Relaxed structures: CdCO3

In CdCO3, a fraction x of the Cd atoms was replaced by Co. Every composition used one cell of 10 atoms with 2 of these sites, and the atoms and the lattice relaxed.

CdCoC2O6 (R-3), spin-polarized, relaxed in PBE (VASP):
{"group": "R-3", "cell": {"a": 4.849, "c": 15.837}, "sites": [["C", "6c", 0, 0, 0.2562], ["Cd", "3b", 0, 0, 0.5], ["Co", "3a", 0, 0, 0], ["O", "18f", 0.023, 0.2788, 0.7444]]}
